Monoclinic CsFeI3 from first principles

This crystal was modelled from CsFeBr3 (C2/m) by replacing Br by I.

We optimised the atoms and lattice with plane-wave PBEsol in our DFT code, keeping the symmetry. We then ran the hybrid HSE06 (VASP) and optB86b-vdW+U (VASP; U = 5.3 eV on Fe d) on the result.

Computing times, on virtual CPUs of a shared AMD EPYC server
Method | k-points | One run
PBEsol (our DFT code) | 3×3×4 | 75 s on 1 CPU
optB86b-vdW+U (VASP) | 3×3×4 | not given
r2SCAN (our DFT code) | 3×3×4 | 52 s on 2 CPUs
SCAN+rVV10 (VASP) | 3×3×4 | not given
HSE06 (VASP) | 2×2×2 | not given
PBEsol+DMFT (w2dynamics) | 6×4×4 | not given
One run is the wall time to compute the 10-atom cell from scratch, at fixed geometry with those k-points, plus any analysis of its bands, orbitals and charges, which differs between methods. DMFT's k-points and times are for primitive cells, which can have fewer atoms, and one run covers its bands and all the iterations of its loop.

Spin-orbit coupling is left out of the properties listed below, though the crystal holds I. The formation energy's elemental references include the I2 molecule. Bulk CsFeI3 was computed with parallel spins. At its relaxed geometry under PBEsol, the lower of two antiparallel starts ends within 15 meV per magnetic atom, so the true order is left open. A review of the runs doubts the band gap from optB86b-vdW+U (VASP), as the run may have ended in a false, metastable or unconverged electronic or spin state.

{"space_group": "C2/m (No. 12)", "abc_angstrom": [13.24, 9.421, 6.544], "angles": [90, 96.55, 90], "sites": [["Fe", "4g", 0, 0.3731, 0], ["I", "4i", 0.3813, 0, 0.2346], ["I", "8j", 0.1191, 0.2256, 0.2591], ["Cs", "4i", 0.1597, 0, 0.7755]]}

Method | Band gap (eV) | Formation energy (eV/atom) | Spin moment per atom (μB) | Volume per atom (Å³)
PBEsol | 0.06 | −0.888 | 0.80 | 40.55
HSE06 | 1.34 | n/a | 0.80 | n/a
optB86b-vdW+U | 0.30 | n/a | 0.80 | n/a

The PBEsol gap is so narrow that the bands may be crossed or inverted. The machine-learned potential SevenNet-l3i5 disagrees on the volume per atom, giving 49.34 Å³. r2SCAN in our DFT code disagrees on the volume per atom, giving 44.11 Å³. The hybrid HISS in our DFT code has no result, as its electronic state failed the program's own checks. Dynamical mean-field theory (PBEsol+DMFT in w2dynamics; U = 7.2 eV and J = 0.82 eV on Fe d; a static U of 3 eV on I p) describes the paramagnet at 600 K. Such results depend on U and J, and a gap is typically 0.6 eV off. The paramagnet is an insulator, whose states are 77% Fe d just below the gap and 87% just above. It has a gap of about 1.8 eV and unscreened d moments of up to 3.8 μB.

At 0 K, PBEsol finds it unstable, with imaginary vibration at the zone centre (down to 42i cm⁻¹), though r2SCAN in our DFT code finds no imaginary vibration at the zone centre.